Relaxed structures: Nb2AuC

In Nb2AuC, every Nb atom was replaced by Ti, Mo or Hf. Each began in the structure of Nb2AuC, and the atoms and the lattice relaxed within its symmetry.

Nb2AuC (R3m), relaxed in rev-vdW-DF2 (VASP):
{"group": "R3m", "cell": {"a": 3.154, "c": 20.915}, "sites": [["Au", "3a", 0, 0, 0.558], ["C", "3a", 0, 0, 0.39], ["Nb", "3a", 0, 0, 0.7813], ["Nb", "3a", 0, 0, 0.9992]]}

Nb2AuC (R3m), relaxed in optPBE-vdW (VASP):
{"group": "R3m", "cell": {"a": 3.171, "c": 20.985}, "sites": [["Au", "3a", 0, 0, 0.5581], ["C", "3a", 0, 0, 0.3899], ["Nb", "3a", 0, 0, 0.7807], ["Nb", "3a", 0, 0, 0.9998]]}

Nb2AuC (R3m), relaxed in r2SCAN+SOC (our DFT code):
{"group": "R3m", "cell": {"a": 3.147, "c": 20.847}, "sites": [["Au", "3a", 0, 0, 0.4419], ["C", "3a", 0, 0, 0.6102], ["Nb", "3a", 0, 0, 0.0006], ["Nb", "3a", 0, 0, 0.2188]]}

Nb2AuC (R3m), relaxed in HSE06 (our DFT code):
{"group": "R3m", "cell": {"a": 3.126, "c": 20.978}, "sites": [["Au", "3a", 0, 0, 0.5582], ["C", "3a", 0, 0, 0.3899], ["Nb", "3a", 0, 0, 0.0003], ["Nb", "3a", 0, 0, 0.7801]]}

Nb2AuC (R3m), relaxed in HSE12s (our DFT code):
{"group": "R3m", "cell": {"a": 3.121, "c": 20.999}, "sites": [["Au", "3a", 0, 0, 0.5582], ["C", "3a", 0, 0, 0.3898], ["Nb", "3a", 0, 0, 0.0005], ["Nb", "3a", 0, 0, 0.78]]}

Ti2AuC (R3m), relaxed in PBEsol (our DFT code):
{"group": "R3m", "cell": {"a": 3.028, "c": 20.439}, "sites": [["Au", "3a", 0, 0, 0.5571], ["C", "3a", 0, 0, 0.3899], ["Ti", "3a", 0, 0, 0.0012], ["Ti", "3a", 0, 0, 0.7803]]}

Ti2AuC (R3m), relaxed in rev-vdW-DF2 (VASP):
{"group": "R3m", "cell": {"a": 3.055, "c": 20.481}, "sites": [["Au", "3a", 0, 0, 0.4428], ["C", "3a", 0, 0, 0.6102], ["Ti", "3a", 0, 0, 0.2195], ["Ti", "3a", 0, 0, 0.999]]}

Ti2AuC (R3m), relaxed in optPBE-vdW (VASP):
{"group": "R3m", "cell": {"a": 3.087, "c": 20.618}, "sites": [["Au", "3a", 0, 0, 0.5572], ["C", "3a", 0, 0, 0.3898], ["Ti", "3a", 0, 0, 0.0013], ["Ti", "3a", 0, 0, 0.7802]]}

Ti2AuC (R3m), relaxed in r2SCAN+SOC (our DFT code):
{"group": "R3m", "cell": {"a": 3.057, "c": 20.473}, "sites": [["Au", "3a", 0, 0, 0.4427], ["C", "3a", 0, 0, 0.6103], ["Ti", "3a", 0, 0, 0.2194], ["Ti", "3a", 0, 0, 0.9991]]}

Ti2AuC (R3m), relaxed in HSE06 (our DFT code):
{"group": "R3m", "cell": {"a": 3.035, "c": 20.673}, "sites": [["Au", "3a", 0, 0, 0.5572], ["C", "3a", 0, 0, 0.3898], ["Ti", "3a", 0, 0, 0.0019], ["Ti", "3a", 0, 0, 0.7796]]}

Ti2AuC (R3m), relaxed in HSE12s (our DFT code):
{"group": "R3m", "cell": {"a": 3.03, "c": 20.693}, "sites": [["Au", "3a", 0, 0, 0.4426], ["C", "3a", 0, 0, 0.6103], ["Ti", "3a", 0, 0, 0.2206], ["Ti", "3a", 0, 0, 0.998]]}

Mo2AuC (R3m), relaxed in PBEsol (our DFT code):
{"group": "R3m", "cell": {"a": 3.02, "c": 20.553}, "sites": [["Au", "3a", 0, 0, 0.5565], ["C", "3a", 0, 0, 0.391], ["Mo", "3a", 0, 0, 0.0015], ["Mo", "3a", 0, 0, 0.7795]]}

Mo2AuC (R3m), relaxed in rev-vdW-DF2 (VASP):
{"group": "R3m", "cell": {"a": 3.042, "c": 20.638}, "sites": [["Au", "3a", 0, 0, 0.5566], ["C", "3a", 0, 0, 0.391], ["Mo", "3a", 0, 0, 0.0015], ["Mo", "3a", 0, 0, 0.7795]]}

Mo2AuC (R3m), relaxed in optPBE-vdW (VASP):
{"group": "R3m", "cell": {"a": 3.075, "c": 20.77}, "sites": [["Au", "3a", 0, 0, 0.5567], ["C", "3a", 0, 0, 0.3909], ["Mo", "3a", 0, 0, 0.0018], ["Mo", "3a", 0, 0, 0.7791]]}

Mo2AuC (R3m), relaxed in r2SCAN+SOC (our DFT code):
{"group": "R3m", "cell": {"a": 3.044, "c": 20.616}, "sites": [["Au", "3a", 0, 0, 0.5567], ["C", "3a", 0, 0, 0.3909], ["Mo", "3a", 0, 0, 0.0015], ["Mo", "3a", 0, 0, 0.7794]]}

Mo2AuC (R3m), relaxed in HSE06 (our DFT code):
{"group": "R3m", "cell": {"a": 3.028, "c": 20.637}, "sites": [["Au", "3a", 0, 0, 0.4432], ["C", "3a", 0, 0, 0.6091], ["Mo", "3a", 0, 0, 0.2216], ["Mo", "3a", 0, 0, 0.9976]]}

Mo2AuC (R3m), relaxed in HSE12s (our DFT code):
{"group": "R3m", "cell": {"a": 3.02, "c": 20.655}, "sites": [["Au", "3a", 0, 0, 0.5568], ["C", "3a", 0, 0, 0.3909], ["Mo", "3a", 0, 0, 0.0027], ["Mo", "3a", 0, 0, 0.7781]]}

Hf2AuC (R3m), relaxed in PBEsol (our DFT code):
{"group": "R3m", "cell": {"a": 3.243, "c": 21.066}, "sites": [["Au", "3a", 0, 0, 0.5574], ["C", "3a", 0, 0, 0.3894], ["Hf", "3a", 0, 0, 0.7843], ["Hf", "3a", 0, 0, 0.9975]]}

Hf2AuC (R3m), relaxed in rev-vdW-DF2 (VASP):
{"group": "R3m", "cell": {"a": 3.263, "c": 21.115}, "sites": [["Au", "3a", 0, 0, 0.5575], ["C", "3a", 0, 0, 0.3892], ["Hf", "3a", 0, 0, 0.7844], ["Hf", "3a", 0, 0, 0.9973]]}

Hf2AuC (R3m), relaxed in optPBE-vdW (VASP):
{"group": "R3m", "cell": {"a": 3.292, "c": 21.29}, "sites": [["Au", "3a", 0, 0, 0.4424], ["C", "3a", 0, 0, 0.6108], ["Hf", "3a", 0, 0, 0.0024], ["Hf", "3a", 0, 0, 0.2159]]}

Hf2AuC (R3m), relaxed in r2SCAN+SOC (our DFT code):
{"group": "R3m", "cell": {"a": 3.272, "c": 21.082}, "sites": [["Au", "3a", 0, 0, 0.4423], ["C", "3a", 0, 0, 0.611], ["Hf", "3a", 0, 0, 0.0029], ["Hf", "3a", 0, 0, 0.2153]]}

Hf2AuC (R3m), relaxed in HSE06 (our DFT code):
{"group": "R3m", "cell": {"a": 3.273, "c": 21.285}, "sites": [["Au", "3a", 0, 0, 0.4424], ["C", "3a", 0, 0, 0.6108], ["Hf", "3a", 0, 0, 0.0022], ["Hf", "3a", 0, 0, 0.2161]]}

Hf2AuC (R3m), relaxed in HSE12s (our DFT code):
{"group": "R3m", "cell": {"a": 3.273, "c": 21.333}, "sites": [["Au", "3a", 0, 0, 0.5577], ["C", "3a", 0, 0, 0.3892], ["Hf", "3a", 0, 0, 0.7836], ["Hf", "3a", 0, 0, 0.998]]}

Hf2AuC (R3m), held on the lattice of Nb2AuC, relaxed in r2SCAN (our DFT code):
{"group": "R3m", "cell": {"a": 3.152, "c": 20.87}, "sites": [["Au", "3a", 0, 0, 0.5576], ["C", "3a", 0, 0, 0.3892], ["Hf", "3a", 0, 0, 0.7851], ["Hf", "3a", 0, 0, 0.9966]]}

Hf2AuC (R3m), held on the lattice of Nb2AuC, relaxed in PBEsol (our DFT code):
{"group": "R3m", "cell": {"a": 3.121, "c": 20.778}, "sites": [["Au", "3a", 0, 0, 0.5574], ["C", "3a", 0, 0, 0.3895], ["Hf", "3a", 0, 0, 0.785], ["Hf", "3a", 0, 0, 0.9966]]}

Hf2AuC (R3m), held on the lattice of Nb2AuC, relaxed in rev-vdW-DF2 (VASP):
{"group": "R3m", "cell": {"a": 3.154, "c": 20.916}, "sites": [["Au", "3a", 0, 0, 0.5575], ["C", "3a", 0, 0, 0.3894], ["Hf", "3a", 0, 0, 0.785], ["Hf", "3a", 0, 0, 0.9966]]}

Hf2AuC (R3m), held on the lattice of Nb2AuC, relaxed in optPBE-vdW (VASP):
{"group": "R3m", "cell": {"a": 3.171, "c": 20.985}, "sites": [["Au", "3a", 0, 0, 0.4425], ["C", "3a", 0, 0, 0.6107], ["Hf", "3a", 0, 0, 0.0033], ["Hf", "3a", 0, 0, 0.215]]}

Hf2AuC (R3m), held on the lattice of Nb2AuC, relaxed in r2SCAN+SOC (our DFT code):
{"group": "R3m", "cell": {"a": 3.147, "c": 20.847}, "sites": [["Au", "3a", 0, 0, 0.4424], ["C", "3a", 0, 0, 0.6108], ["Hf", "3a", 0, 0, 0.0035], ["Hf", "3a", 0, 0, 0.2148]]}

Hf2AuC (R3m), held on the lattice of Nb2AuC, relaxed in HSE06 (our DFT code):
{"group": "R3m", "cell": {"a": 3.126, "c": 20.976}, "sites": [["Au", "3a", 0, 0, 0.5575], ["C", "3a", 0, 0, 0.3894], ["Hf", "3a", 0, 0, 0.7846], ["Hf", "3a", 0, 0, 0.997]]}

Hf2AuC (R3m), held on the lattice of Nb2AuC, relaxed in HSE12s (our DFT code):
{"group": "R3m", "cell": {"a": 3.121, "c": 20.998}, "sites": [["Au", "3a", 0, 0, 0.4425], ["C", "3a", 0, 0, 0.6105], ["Hf", "3a", 0, 0, 0.0029], ["Hf", "3a", 0, 0, 0.2155]]}
